Relaxed structures from a DFT study of H on Te's site in As2Te3 (C2/m)

They can include metastable forms and reference structures, such as a clean host or a free molecule. Learned potentials proposed many of the starting structures, and made any amorphous part.

A periodic cell (As20HTe29, charge +1), relaxed in r2SCAN+rVV10:
50
Lattice="-0.8559 0 9.9521 7.3066 -10.0542 0.0239 7.3066 10.0542 0.0239" pbc="T T T"
Te 5.347 -6.128 0.351
Te 5.42 -2.053 0.395
Te 12.563 0.005 0.378
Te 5.422 2.052 0.397
Te 5.349 6.131 0.355
As 10.116 -3.952 1.352
As 10.043 0.001 1.45
As 10.117 3.95 1.35
As 2.999 -2.188 1.529
As 3.005 2.187 1.538
Te 7.369 -4.072 2.708
Te 7.365 4.072 2.704
Te 7.348 0.001 2.76
Te 7.446 -8.085 2.86
Te 7.443 8.089 2.857
Te 3.609 -4.011 3.374
Te 10.844 -2.029 3.366
Te 10.843 2.032 3.367
Te 3.615 4.014 3.38
Te 3.754 0.002 3.538
As 8.367 -2.055 4.196
As 8.365 2.054 4.195
As 8.369 6.017 4.246
As 8.377 -6.015 4.251
As 1.252 0.001 4.325
As 5.302 -6.03 5.797
As 5.304 -1.962 5.754
As 12.618 0 5.793
As 5.301 1.968 5.755
As 5.3 6.033 5.802
Te 10.102 0.001 6.492
Te 10.094 -4.06 6.57
Te 10.096 4.065 6.565
Te 2.836 -1.976 6.667
Te 2.834 1.978 6.671
Te 6.498 0.001 7.098
Te 6.266 -8.075 7.31
Te 6.299 -4.028 7.264
Te 6.299 4.028 7.266
Te 6.266 8.078 7.313
As 3.594 -4.023 8.538
As 3.593 4.02 8.543
As 10.828 -1.977 8.566
As 3.6 -0.003 8.576
As 10.826 1.974 8.559
H 2.187 -0.002 9.227
Te 8.389 -6.11 9.637
Te 8.279 -2.02 9.589
Te 8.278 2.02 9.587
Te 8.389 6.107 9.632

A periodic cell (As20HTe29, charge -1), relaxed in r2SCAN+rVV10:
50
Lattice="-0.8559 0 9.9521 7.3066 -10.0542 0.0239 7.3066 10.0542 0.0239" pbc="T T T"
H 2.298 0.962 0.289
Te 5.395 1.994 0.301
Te 5.47 -6.076 0.356
Te 5.454 -2.156 0.365
Te 5.475 5.989 0.367
Te 12.738 -0.008 0.472
As 2.835 -1.987 1.029
As 2.827 2.065 1.248
As 10.237 -3.917 1.35
As 10.22 3.895 1.336
As 10.207 -0.012 1.376
Te 7.44 -0.023 2.766
Te 7.525 4.065 2.809
Te 7.617 7.995 2.83
Te 7.571 -7.999 2.946
Te 7.575 -4.117 2.874
Te 3.853 -3.967 3.363
Te 10.956 -1.99 3.42
Te 3.821 -0.018 3.438
Te 10.948 1.943 3.484
Te 3.923 4.108 3.575
As 8.467 1.969 4.239
As 8.487 -2.035 4.254
As 1.351 -0.018 4.268
As 8.64 6.035 4.295
As 8.703 -6.098 4.461
As 4.894 -5.765 5.28
As 4.815 2.017 5.379
As 4.995 -1.996 5.558
As 5.118 5.929 5.617
As 12.758 -0.02 5.882
Te 2.522 1.998 6.628
Te 10.025 -3.979 6.729
Te 2.631 -2.073 6.654
Te 10.254 -0.042 6.661
Te 10 3.954 6.684
Te 6.106 -4.043 6.982
Te 5.982 0.014 7.139
Te 6.101 3.937 7.057
Te 6.281 -8.032 7.296
Te 6.306 7.975 7.33
As 3.616 -4.134 8.415
As 3.594 3.988 8.425
As 11.103 1.995 8.539
As 11.091 -2.02 8.592
As 3.833 -0.2 8.697
Te 8.347 -6.012 9.62
Te 8.438 -2.029 9.617
Te 8.382 1.996 9.626
Te 8.394 5.971 9.641

A periodic cell (As20HTe29, atomic moments summing to 0.5 μB), relaxed in r2SCAN+rVV10:
50
Lattice="-0.8559 0 9.9521 7.3066 -10.0542 0.0239 7.3066 10.0542 0.0239" pbc="T T T"
Te 5.435 -6.062 0.346
Te 5.5 -2.14 0.317
H 2.389 0.864 0.335
Te 5.479 2.016 0.294
Te 5.451 6.017 0.355
Te 12.716 0.01 0.473
As 2.917 -2.092 1.218
As 2.907 1.994 1.277
As 10.21 -3.907 1.361
As 10.186 0.006 1.398
As 10.209 3.907 1.394
Te 7.412 -0.038 2.694
Te 7.572 -4.131 2.841
Te 7.52 4.065 2.798
Te 7.595 7.988 2.835
Te 7.63 -8.018 2.896
Te 3.824 -4.051 3.383
Te 10.928 -1.977 3.41
Te 3.798 -0.016 3.381
Te 10.895 1.955 3.441
Te 3.934 4.127 3.551
As 8.444 -2.019 4.219
As 8.395 1.962 4.206
As 1.35 -0.05 4.271
As 8.643 6.041 4.332
As 8.704 -6.092 4.419
As 4.883 2.136 5.41
As 5.045 -5.992 5.531
As 4.976 -2.064 5.557
As 5.101 6.005 5.606
As 12.67 -0.017 5.841
Te 2.605 -2.074 6.601
Te 2.589 2.026 6.614
Te 10.01 -3.946 6.727
Te 10.181 -0.023 6.652
Te 9.978 3.937 6.679
Te 6.134 -4.068 7.02
Te 6.124 4 7.017
Te 6.059 -0.031 7.088
Te 6.251 -8.014 7.234
Te 6.297 8.038 7.313
As 3.575 -4.114 8.441
As 3.544 4.046 8.441
As 11.048 -2.001 8.616
As 3.966 -0.078 8.626
As 10.983 1.989 8.576
Te 8.365 -6.048 9.635
Te 8.425 -2.023 9.622
Te 8.384 1.99 9.611
Te 8.387 5.997 9.653

A periodic cell (As20HTe29, charge +1), relaxed in r2SCAN+rVV10:
50
Lattice="-0.8559 0 9.9521 7.3066 -10.0542 0.0239 7.3066 10.0542 0.0239" pbc="T T T"
Te 5.399 -2.018 0.349
Te 5.403 2.019 0.347
Te 5.418 -6.013 0.36
Te 12.722 -0.002 0.378
Te 5.419 6.014 0.359
As 2.829 -2.067 1.252
As 2.836 2.067 1.254
As 10.164 -0.001 1.411
As 10.241 -4.021 1.519
As 10.241 4.018 1.523
Te 7.492 -0.001 2.741
Te 7.441 -8.047 2.77
Te 7.515 -4.042 2.77
Te 7.516 4.04 2.772
Te 7.44 8.046 2.771
Te 3.683 -3.945 3.365
Te 10.978 -2.033 3.426
Te 10.979 2.029 3.428
Te 3.685 3.945 3.361
H 2.424 -0.001 3.522
As 8.521 -6.066 4.246
As 8.492 -2.005 4.235
As 1.061 0 4.242
As 8.494 2.001 4.236
As 8.52 6.064 4.249
As 5.307 -6.045 5.746
As 5.309 6.046 5.748
As 5.4 -1.988 5.799
As 12.549 0.001 5.796
As 5.4 1.984 5.795
Te 2.9 -1.979 6.531
Te 2.902 1.976 6.526
Te 10.139 -4.065 6.617
Te 10.081 0.001 6.647
Te 10.137 4.061 6.616
Te 6.294 -8.051 7.224
Te 6.296 8.052 7.224
Te 6.335 -4.056 7.287
Te 6.366 -0.002 7.344
Te 6.336 4.051 7.285
As 3.644 -4.058 8.515
As 3.636 -0.003 8.535
As 3.648 4.058 8.513
As 10.912 -2.006 8.611
As 10.913 2.008 8.614
Te 1.075 -0.002 9.476
Te 8.394 -6.041 9.614
Te 8.393 6.035 9.617
Te 8.393 -2.041 9.677
Te 8.393 2.041 9.678

A periodic cell (As20HTe29, charge -1), relaxed in r2SCAN+rVV10:
50
Lattice="-0.8559 0 9.9521 7.3066 -10.0542 0.0239 7.3066 10.0542 0.0239" pbc="T T T"
Te 12.84 0.014 0.303
Te 5.403 -5.944 0.361
Te 5.385 -1.955 0.426
Te 5.396 1.939 0.421
Te 5.536 5.933 0.396
As 2.853 2.061 1.312
As 10.183 4.114 1.343
As 10.36 0.019 1.437
As 10.371 -4.016 1.473
As 2.941 -1.731 1.577
H 3.403 -0.528 2.501
Te 7.312 -7.954 2.712
Te 7.391 8.059 2.736
Te 7.586 -3.975 2.855
Te 7.695 -0.021 2.909
Te 7.553 3.975 2.891
Te 3.691 -3.903 3.437
Te 11.22 -2.07 3.474
Te 11.215 2.029 3.464
Te 3.694 3.888 3.457
As 8.506 -6.059 4.246
As 8.732 -2.026 4.349
As 0.441 0.068 4.349
As 8.512 6.086 4.251
As 8.744 2.012 4.352
As 12.672 0.081 5.409
As 5.197 -5.951 5.666
As 5.24 6.017 5.676
As 5.186 -1.987 5.788
As 5.2 1.935 5.762
Te 2.713 -1.988 6.632
Te 2.747 1.957 6.634
Te 10.075 4.046 6.627
Te 10.108 -4.092 6.684
Te 9.888 -0.021 6.82
Te 6.212 -8.026 7.044
Te 6.256 8.087 7.021
Te 6.263 -3.992 7.229
Te 6.306 3.962 7.2
Te 6.192 -0.028 7.314
As 10.953 -1.883 8.448
As 3.573 0.004 8.531
As 10.905 1.976 8.465
As 3.542 -3.94 8.645
As 3.736 4.03 8.599
Te 1.041 -0.004 9.622
Te 8.281 5.939 9.591
Te 8.449 -6.02 9.684
Te 8.517 -2.055 9.757
Te 8.461 1.988 9.761

A periodic cell (As20HTe29, atomic moments summing to 0.6 μB), relaxed in r2SCAN+rVV10:
50
Lattice="-0.8559 0 9.9521 7.3066 -10.0542 0.0239 7.3066 10.0542 0.0239" pbc="T T T"
Te 5.371 -5.963 0.343
Te 12.82 0.011 0.321
Te 5.418 -1.991 0.388
Te 5.417 1.963 0.404
Te 5.5 5.959 0.374
As 2.892 2.071 1.307
As 10.121 4.14 1.338
As 10.323 -4.02 1.468
As 10.345 0.019 1.479
As 3.005 -1.73 1.568
H 3.492 -0.562 2.487
Te 7.33 -8.007 2.733
Te 7.579 -3.985 2.814
Te 7.432 8.111 2.752
Te 7.669 -0.027 2.877
Te 7.548 4.003 2.865
Te 3.682 -3.915 3.409
Te 3.667 3.9 3.437
Te 11.171 -2.073 3.457
Te 11.152 2.014 3.466
As 8.478 -6.055 4.233
As 8.509 6.096 4.248
As 8.686 -2.02 4.337
As 8.681 2.009 4.335
As 0.342 0.064 4.409
As 12.476 0.073 5.573
As 5.233 -5.946 5.706
As 5.289 6.002 5.714
As 5.273 -1.996 5.777
As 5.292 1.941 5.757
Te 2.778 -1.975 6.595
Te 2.816 1.946 6.583
Te 10.09 4.045 6.608
Te 10.139 -4.109 6.664
Te 9.922 -0.037 6.759
Te 6.219 -8.031 7.093
Te 6.267 8.078 7.072
Te 6.343 3.977 7.235
Te 6.279 -3.998 7.27
Te 6.271 -0.031 7.303
As 10.945 -1.934 8.509
As 3.572 0.014 8.543
As 3.51 -3.936 8.596
As 10.919 2.062 8.568
As 3.722 4.034 8.57
Te 1.062 -0.011 9.597
Te 8.257 5.97 9.566
Te 8.446 -6.042 9.658
Te 8.484 -2.034 9.727
Te 8.443 1.974 9.748

A periodic cell (As20HTe29, charge +1), relaxed in r2SCAN+rVV10:
50
Lattice="-0.8559 0 9.9521 7.3066 -10.0542 0.0239 7.3066 10.0542 0.0239" pbc="T T T"
Te 5.415 2.012 0.317
Te 5.417 6.066 0.318
Te 5.381 -6.034 0.418
Te 5.338 -2.056 0.367
Te 12.698 0.071 0.418
As 10.16 -3.859 1.286
As 2.821 -2.112 1.44
As 2.975 1.975 1.442
As 10.144 3.996 1.419
As 10.158 0.075 1.451
Te 7.462 -0.02 2.713
Te 7.422 4.028 2.735
Te 7.592 -4.082 2.847
Te 7.518 8.069 2.832
Te 7.615 -8.013 2.914
Te 3.615 -4.073 3.348
Te 10.999 -1.942 3.392
Te 3.772 -0.044 3.35
Te 10.88 2.039 3.417
Te 3.857 4.104 3.461
As 8.529 -2.004 4.237
As 8.393 2.005 4.224
As 1.346 0.013 4.322
As 8.433 6.003 4.261
As 8.624 -6.06 4.435
As 4.837 2.386 5.306
As 5.364 -6.03 5.834
As 5.403 -2.098 5.843
As 12.726 0.056 5.834
As 5.203 6.205 5.755
Te 2.569 2.095 6.548
Te 10.046 -3.927 6.637
Te 2.879 -2.052 6.559
Te 10.242 0.035 6.605
Te 10.15 4.015 6.573
H 5.84 -1.092 6.934
Te 6.137 4.038 6.98
Te 6.329 8.097 7.323
Te 6.335 -7.998 7.363
Te 6.31 -4.08 7.375
As 3.563 -4.064 8.591
As 10.959 -1.905 8.595
As 3.539 -0.117 8.596
As 10.885 2.028 8.597
As 3.573 4.078 8.563
Te 8.368 -1.918 9.576
Te 1.111 0.027 9.621
Te 8.328 1.985 9.552
Te 8.327 6.011 9.607
Te 8.387 -6.007 9.703

A periodic cell (As20HTe29, charge -1), relaxed in r2SCAN+rVV10:
50
Lattice="-0.8559 0 9.9521 7.3066 -10.0542 0.0239 7.3066 10.0542 0.0239" pbc="T T T"
Te 5.438 -2.128 0.281
Te 5.522 2.011 0.253
Te 5.416 6.033 0.304
Te 5.316 -6.028 0.404
Te 12.68 0.038 0.466
As 2.775 -1.883 1.163
As 10.155 -3.982 1.267
As 3 1.868 1.259
As 10.107 0.036 1.433
As 10.054 4.118 1.613
Te 7.441 -0.094 2.664
Te 7.413 4.024 2.791
Te 7.633 -7.941 2.934
Te 7.61 -4.158 2.855
Te 7.585 8.085 2.928
Te 3.848 -0.031 3.235
Te 3.846 -3.999 3.397
Te 10.982 -1.971 3.374
Te 10.82 1.999 3.426
Te 3.938 4.081 3.46
As 8.503 -2.06 4.211
As 1.421 0.051 4.247
As 8.288 1.967 4.173
As 8.744 -6.123 4.541
As 8.8 6.297 4.519
As 4.935 2.352 5.254
As 5.155 -6.052 5.683
As 5.141 6.159 5.693
As 12.593 0.051 5.801
As 5.044 -1.917 6.067
Te 2.491 -2.111 6.496
Te 2.65 2.038 6.508
Te 9.994 3.926 6.628
Te 10.028 -3.944 6.657
Te 10.142 0.018 6.656
Te 6.183 4.048 6.974
Te 6.097 -4.064 7.204
Te 6.236 -7.982 7.262
Te 6.241 8.092 7.287
As 4.762 -0.365 8.245
H 6.285 -0.27 8.486
As 3.639 3.99 8.496
As 3.467 -4.211 8.576
As 10.94 -1.935 8.619
As 10.815 1.999 8.657
Te 1.13 0.056 9.515
Te 8.414 -6.069 9.576
Te 8.351 -2.021 9.613
Te 8.277 2.009 9.619
Te 8.253 6.011 9.661

A periodic cell (As20HTe29, atomic moments summing to 0.5 μB), relaxed in r2SCAN+rVV10:
50
Lattice="-0.8559 0 9.9521 7.3066 -10.0542 0.0239 7.3066 10.0542 0.0239" pbc="T T T"
Te 5.337 -2.023 0.348
Te 5.39 2.036 0.331
Te 5.396 6.072 0.342
Te 5.372 -6.027 0.388
Te 12.661 0.043 0.399
As 10.179 -3.975 1.413
As 2.851 -2.065 1.442
As 10.121 0.026 1.409
As 10.148 3.992 1.414
As 2.942 2.042 1.465
Te 7.437 0.013 2.685
Te 7.437 4.049 2.716
Te 7.557 -8.01 2.848
Te 7.519 -4.038 2.826
Te 7.509 8.078 2.8
Te 3.631 -4.046 3.356
Te 10.95 -1.945 3.385
Te 3.717 -0.008 3.36
Te 10.889 2.032 3.394
Te 3.776 4.098 3.362
As 8.477 -1.988 4.227
As 8.407 2.02 4.204
As 8.447 6.015 4.24
As 8.613 -6.045 4.344
As 1.281 0.027 4.273
As 5.121 2.229 5.602
As 5.339 -6.021 5.813
As 12.724 0.033 5.827
As 5.29 6.157 5.784
As 5.413 -2.045 5.858
Te 2.879 -2.029 6.533
Te 10.112 -3.955 6.607
Te 10.253 0.042 6.584
Te 2.717 2.074 6.564
Te 10.133 4.029 6.578
H 5.854 -1.114 7.018
Te 6.216 4.039 7.137
Te 6.322 -8.005 7.332
Te 6.345 8.077 7.323
Te 6.326 -4.067 7.355
As 3.562 -4.035 8.581
As 10.902 -1.96 8.61
As 3.493 -0.05 8.558
As 10.873 2.015 8.594
As 3.57 4.045 8.571
Te 8.325 1.994 9.538
Te 8.357 -1.961 9.576
Te 1.089 0.035 9.625
Te 8.348 6.036 9.617
Te 8.366 -6.01 9.678

A periodic cell (As20HTe29, charge +1), relaxed in r2SCAN+rVV10:
50
Lattice="-0.8559 0 9.9521 7.3066 -10.0542 0.0239 7.3066 10.0542 0.0239" pbc="T T T"
Te 5.37 6.062 0.323
Te 5.339 -2.077 0.41
Te 12.655 0.051 0.427
Te 5.421 2.02 0.353
Te 5.35 -6.061 0.454
As 10.112 -3.895 1.289
As 2.812 -2.124 1.449
As 10.11 3.994 1.435
As 10.127 0.068 1.477
As 2.986 1.944 1.462
Te 7.431 -0.032 2.749
Te 7.374 4.029 2.731
Te 7.477 8.075 2.795
Te 7.572 -8.029 2.91
Te 7.557 -4.098 2.872
Te 3.563 -4.069 3.39
Te 10.978 -1.949 3.406
Te 3.72 -0.061 3.385
Te 10.838 2.045 3.434
Te 3.813 4.09 3.479
As 8.352 2.006 4.241
As 8.362 6.014 4.247
As 8.516 -2.026 4.265
As 1.276 0.001 4.316
As 8.581 -6.077 4.441
As 4.804 2.37 5.328
As 12.636 0.031 5.819
As 5.154 6.187 5.757
As 5.354 -6.048 5.859
As 5.502 -2.132 5.922
Te 2.967 -2.052 6.58
Te 10.162 0.034 6.631
Te 2.543 2.067 6.579
Te 10.136 4.02 6.595
Te 10.001 -3.952 6.656
H 5.943 -1.154 7.035
Te 6.109 4.031 6.993
Te 6.267 8.09 7.313
Te 6.284 -8.046 7.36
Te 6.34 -4.149 7.44
As 3.573 -4.085 8.623
As 10.909 -1.924 8.603
As 3.565 -0.162 8.599
As 10.846 2.01 8.611
As 3.557 4.051 8.58
Te 8.326 -1.933 9.6
Te 1.138 0.003 9.613
Te 8.294 1.99 9.579
Te 8.325 6.01 9.606
Te 8.368 -6.048 9.72

A periodic cell (As20HTe29, atomic moments summing to 0.5 μB), relaxed in r2SCAN+rVV10:
50
Lattice="-0.8559 0 9.9521 7.3066 -10.0542 0.0239 7.3066 10.0542 0.0239" pbc="T T T"
Te 5.404 -6.056 0.403
Te 5.388 -2.045 0.375
Te 12.667 0.021 0.407
Te 5.427 2.038 0.366
Te 5.405 6.061 0.356
As 10.189 -4.004 1.421
As 2.899 -2.078 1.449
As 10.13 0.013 1.429
As 10.181 3.992 1.424
As 2.978 2.018 1.485
Te 7.461 0.006 2.714
Te 7.461 4.054 2.74
Te 7.568 -8.038 2.843
Te 7.533 -4.062 2.841
Te 7.535 8.058 2.791
Te 3.665 -4.055 3.38
Te 10.969 -1.967 3.399
Te 3.727 -0.021 3.388
Te 10.914 2.022 3.409
Te 3.786 4.075 3.377
As 8.501 -2.008 4.242
As 8.436 2.015 4.226
As 8.619 -6.066 4.346
As 1.277 0.005 4.275
As 8.478 6.012 4.262
As 5.155 2.212 5.632
As 5.352 -6.049 5.816
As 12.672 0.008 5.817
As 5.282 6.134 5.779
As 5.511 -2.074 5.901
Te 10.112 -3.986 6.618
Te 2.975 -2.031 6.551
Te 10.211 0.023 6.613
Te 2.757 2.044 6.599
Te 10.153 4.026 6.596
H 5.973 -1.166 7.069
Te 6.233 4.04 7.154
Te 6.314 -8.046 7.315
Te 6.326 8.064 7.308
Te 6.369 -4.132 7.38
As 3.607 -4.048 8.592
As 10.902 -1.981 8.63
As 3.566 -0.063 8.578
As 10.882 1.996 8.608
As 3.587 4.026 8.582
Te 8.358 -1.979 9.605
Te 1.153 0.008 9.623
Te 8.336 1.989 9.568
Te 8.391 6.037 9.621
Te 8.383 -6.048 9.694

A periodic cell (As20HTe29, atomic moments summing to 0.5 μB), relaxed in r2SCAN+rVV10:
50
Lattice="-0.8559 0 9.9521 7.3066 -10.0542 0.0239 7.3066 10.0542 0.0239" pbc="T T T"
Te 5.413 2.125 0.348
Te 5.273 6.119 0.3
Te 5.323 -6.049 0.426
Te 5.385 -2.07 0.406
Te 12.55 0.063 0.397
As 10.046 -4.005 1.425
As 2.85 -2.067 1.399
As 9.997 0.065 1.427
As 10.065 4.036 1.383
As 2.978 1.996 1.46
Te 7.317 4.15 2.62
Te 7.33 0.052 2.7
Te 7.446 8.129 2.672
Te 7.536 -8.022 2.873
Te 7.48 -4.056 2.886
Te 3.539 -4.016 3.364
Te 10.876 -1.892 3.362
Te 3.696 -0.016 3.369
Te 10.729 2.105 3.391
Te 3.774 4.097 3.398
As 8.232 2.097 4.148
As 8.409 -1.997 4.229
As 1.232 0.008 4.234
As 8.32 6.08 4.154
As 8.643 -6.123 4.454
As 5.004 2.273 5.544
As 5.11 6.204 5.712
As 5.347 -6.054 5.815
As 12.491 0.046 5.768
As 5.571 -2.13 5.892
Te 3.033 -2.006 6.523
Te 2.604 2.086 6.514
Te 10.128 4.082 6.544
Te 9.938 -3.921 6.574
Te 10.03 0.106 6.577
H 6.055 -1.164 7.019
Te 6.097 4.104 7.062
Te 6.24 -8.071 7.304
Te 6.165 8.125 7.251
Te 6.38 -4.171 7.397
As 3.572 -4.089 8.554
As 10.754 -1.932 8.6
As 3.65 -0.168 8.595
As 10.783 2.022 8.576
As 3.485 4.076 8.553
Te 1.222 0.033 9.526
Te 8.233 2.079 9.536
Te 8.333 6.084 9.521
Te 8.222 -1.945 9.612
Te 8.299 -6.035 9.699

A periodic cell (As40HTe59, charge -1), relaxed in r2SCAN+rVV10:
100
Lattice="-14.6132 0 -0.0479 -6.4507 10.0542 -9.9761 -6.4507 -10.0542 -9.9761" pbc="T T T"
Te -14.819 0.013 -19.625
As -17.381 -0.013 -18.572
Te -19.968 -0.02 -17.118
Te -12.639 -2.027 -17.037
Te -12.614 2.033 -17.006
Te -23.731 -0.05 -16.71
Te -16.454 2.01 -16.651
Te -16.434 -2.011 -16.644
As -18.869 -2.035 -15.603
As -11.524 -0.026 -15.55
As -18.898 2.019 -15.637
As -11.453 -3.934 -15.445
As -11.482 3.888 -15.359
As -22.585 2.362 -14.707
As -15.164 -4.108 -14.522
As -15.149 4.041 -14.46
As -15.091 -0.003 -14.417
As -22.386 -1.859 -13.901
Te -10.369 -2.108 -13.477
Te -10.265 -6.084 -13.399
Te -17.542 -4.021 -13.386
Te -17.526 -0.002 -13.358
Te -10.272 2.011 -13.441
Te -17.567 3.999 -13.37
Te -10.275 6.083 -13.329
Te -14.033 -6.061 -12.968
Te -21.36 4.086 -13.039
Te -14.022 -2.019 -12.946
Te -14.012 2.021 -12.927
Te -14.053 6.018 -12.921
Te -21.368 -4.078 -12.847
As -8.093 -0.353 -11.747
As -9.402 -4.131 -11.455
As -16.549 -1.99 -11.488
H -21.198 -0.185 -11.521
As -9.355 -8.097 -11.414
As -16.635 -6.045 -11.442
As -16.613 2.05 -11.43
As -9.261 3.988 -11.378
As -16.66 6.007 -11.43
As -9.341 8.046 -11.393
Te -19.169 -6.029 -10.373
Te -11.914 -4.031 -10.365
Te -19.135 -1.996 -10.423
Te -11.849 0.017 -10.426
Te -19.165 1.987 -10.404
Te -11.836 3.989 -10.36
Te -19.214 6.018 -10.376
Te -11.884 -8.047 -10.334
Te -11.873 8.016 -10.318
Te -8.266 -2.101 -9.753
Te -15.663 -8.078 -9.723
Te -8.383 -6.013 -9.695
Te -15.657 -4.037 -9.737
Te -15.627 0.019 -9.691
Te -8.307 2.055 -9.655
Te -15.672 4.042 -9.693
Te -8.349 6.025 -9.692
Te -15.687 8.029 -9.712
As -18.269 -3.937 -8.762
As -10.949 -1.888 -8.806
As -10.854 1.89 -8.754
As -18.168 0.07 -8.672
As -18.195 -8.153 -8.605
As -10.894 -6.02 -8.59
As -18.259 4.084 -8.565
As -10.889 5.982 -8.59
As -18.246 8.025 -8.623
Te -13.527 -6.025 -7.157
Te -13.49 -2.014 -7.193
Te -6.227 -0.066 -7.19
Te -6.213 4.001 -7.156
Te -6.148 -4.078 -7.085
Te -13.511 2.022 -7.132
Te -13.484 6.008 -7.13
Te -17.268 -2.008 -6.672
Te -9.955 -0.022 -6.725
Te -17.337 2.018 -6.697
Te -17.27 6.054 -6.718
Te -17.199 -6.008 -6.555
Te -9.95 -4.032 -6.646
Te -9.943 4.001 -6.621
As -12.404 -3.989 -5.664
As -5.137 -2.045 -5.652
As -12.39 0.009 -5.691
As -5.22 2 -5.704
As -12.397 3.986 -5.608
As -16.025 -3.869 -4.475
As -8.688 -2.04 -4.454
As -16.008 0.028 -4.464
As -8.684 1.978 -4.47
As -15.961 4.002 -4.46
Te -11.127 -2.025 -3.42
Te -11.12 1.989 -3.431
Te -3.812 0.008 -3.349
Te -14.89 -1.941 -2.941
Te -7.609 -0.03 -2.922
Te -14.892 2.025 -2.943
As -10.176 -0.032 -1.483
Te -12.741 0.025 -0.369

A periodic cell (As40HTe59, charge +1), relaxed in r2SCAN+rVV10:
100
Lattice="-14.6132 0 -0.0479 -6.4507 10.0542 -9.9761 -6.4507 -10.0542 -9.9761" pbc="T T T"
Te -14.803 0.001 -19.59
As -17.347 -0.006 -18.51
Te -12.647 -2.034 -17.066
Te -19.953 -0.019 -17.1
Te -12.604 1.985 -17.002
Te -23.722 -0.077 -16.66
Te -16.417 -2.02 -16.595
Te -16.456 2.006 -16.585
As -11.558 -4.042 -15.576
As -18.859 -2.027 -15.587
As -18.909 2.02 -15.605
As -11.528 -0.04 -15.543
As -11.54 3.982 -15.466
As -22.597 2.357 -14.649
As -15.059 -4.05 -14.355
As -15.124 -0.015 -14.391
As -15.097 3.991 -14.337
As -22.132 -2.118 -14.184
Te -17.496 -4.042 -13.353
Te -10.189 -6.041 -13.312
Te -10.034 -2.05 -13.329
Te -17.543 -0.018 -13.313
Te -10.257 2.03 -13.334
Te -17.548 4.008 -13.339
Te -10.262 6.068 -13.281
H -21.666 -1.166 -13.042
Te -21.369 4.093 -13.005
Te -14.003 -2.002 -12.868
Te -14.024 1.98 -12.853
Te -13.989 -6.058 -12.846
Te -21.228 -4.179 -12.751
Te -14.023 6.005 -12.837
As -9.319 -8.08 -11.368
As -16.596 -6.064 -11.383
As -16.566 -1.991 -11.447
As -16.626 2.005 -11.409
As -9.285 4.045 -11.38
As -16.629 6.004 -11.412
As -9.283 -4.092 -11.349
As -9.248 -0.066 -11.319
As -9.317 8.062 -11.348
Te -19.144 -1.986 -10.372
Te -11.696 -0.007 -10.356
Te -19.184 1.951 -10.368
Te -19.187 6.012 -10.361
Te -11.852 -8.066 -10.299
Te -19.13 -6.055 -10.295
Te -11.818 -4.03 -10.31
Te -11.829 4.015 -10.284
Te -11.859 8.046 -10.285
Te -15.632 -8.086 -9.674
Te -15.643 -4.023 -9.688
Te -15.618 0.012 -9.697
Te -15.667 4.017 -9.669
Te -8.341 6.045 -9.66
Te -15.665 8.015 -9.675
Te -8.347 -6.077 -9.606
Te -8.299 -2.064 -9.592
Te -8.302 2.059 -9.615
As -18.228 -3.933 -8.728
As -18.155 -8.162 -8.569
As -10.891 -6.056 -8.591
As -18.177 0.079 -8.613
As -18.205 4.063 -8.597
As -10.893 6.042 -8.577
As -18.213 8.011 -8.603
As -10.831 -2.061 -8.52
As -10.811 2.065 -8.538
Te -13.529 -6.038 -7.148
Te -13.465 -1.998 -7.147
Te -6.164 -0.026 -7.106
Te -13.452 2.001 -7.124
Te -6.202 4.013 -7.109
Te -13.473 6.019 -7.12
Te -6.149 -4.067 -7.047
Te -17.285 2.019 -6.681
Te -17.307 5.996 -6.723
Te -9.997 -4.042 -6.624
Te -17.241 -2.006 -6.645
Te -9.928 -0.014 -6.613
Te -9.947 4.018 -6.632
Te -17.198 -6.019 -6.532
As -12.448 -4.021 -5.629
As -5.067 -2.026 -5.58
As -12.371 0.01 -5.604
As -5.111 2.004 -5.604
As -12.385 4.011 -5.6
As -16.013 -3.87 -4.441
As -8.656 -2.039 -4.389
As -15.97 0.022 -4.416
As -8.639 1.992 -4.388
As -15.887 3.976 -4.364
Te -11.093 -2.027 -3.359
Te -11.075 2 -3.371
Te -3.792 0.019 -3.328
Te -14.881 -1.953 -2.901
Te -7.572 -0.034 -2.877
Te -14.857 1.983 -2.87
As -10.148 -0.046 -1.444
Te -12.698 0.016 -0.334

A periodic cell (As20HTe29, charge +1), relaxed in r2SCAN+rVV10:
50
Lattice="-0.8559 0 9.9521 7.3066 -10.0542 0.0239 7.3066 10.0542 0.0239" pbc="T T T"
Te 5.431 -6.041 0.346
Te 5.45 -2.01 0.337
Te 5.448 2.038 0.332
Te 5.429 6.065 0.347
Te 12.702 0.011 0.469
As 10.184 -3.935 1.309
As 2.86 -1.888 1.268
As 2.858 1.911 1.267
As 10.186 3.957 1.311
As 10.187 0.011 1.476
Te 7.494 0.015 2.791
Te 7.535 -7.968 2.874
Te 7.561 -4.091 2.861
Te 7.564 4.118 2.861
Te 7.535 7.988 2.875
Te 3.694 0.013 3.321
Te 3.885 -4.083 3.442
Te 10.998 -1.96 3.393
Te 10.999 1.988 3.392
Te 3.879 4.114 3.437
As 1.245 0.01 4.246
As 8.542 -1.996 4.269
As 8.543 2.022 4.27
As 8.644 -6.029 4.352
As 8.65 6.053 4.355
As 4.973 -2.404 5.296
As 4.97 2.428 5.287
As 5.203 -6.148 5.723
As 5.196 6.171 5.718
As 12.653 0.011 5.835
Te 2.814 -1.98 6.628
Te 2.814 1.999 6.627
Te 10.05 -3.961 6.659
Te 10.176 0.013 6.655
Te 10.057 3.985 6.664
Te 6.212 -4.067 7.017
Te 6.205 4.089 7.011
Te 6.271 -8.04 7.34
Te 6.27 8.06 7.334
H 5.428 0.008 7.822
As 3.625 -4.027 8.523
As 4.011 0.009 8.472
As 3.622 4.046 8.519
As 10.946 -1.949 8.617
As 10.946 1.969 8.618
Te 8.393 -6.019 9.59
Te 8.355 -1.989 9.624
Te 8.356 2.013 9.624
Te 8.395 6.043 9.594
Te 0.94 0.011 9.66
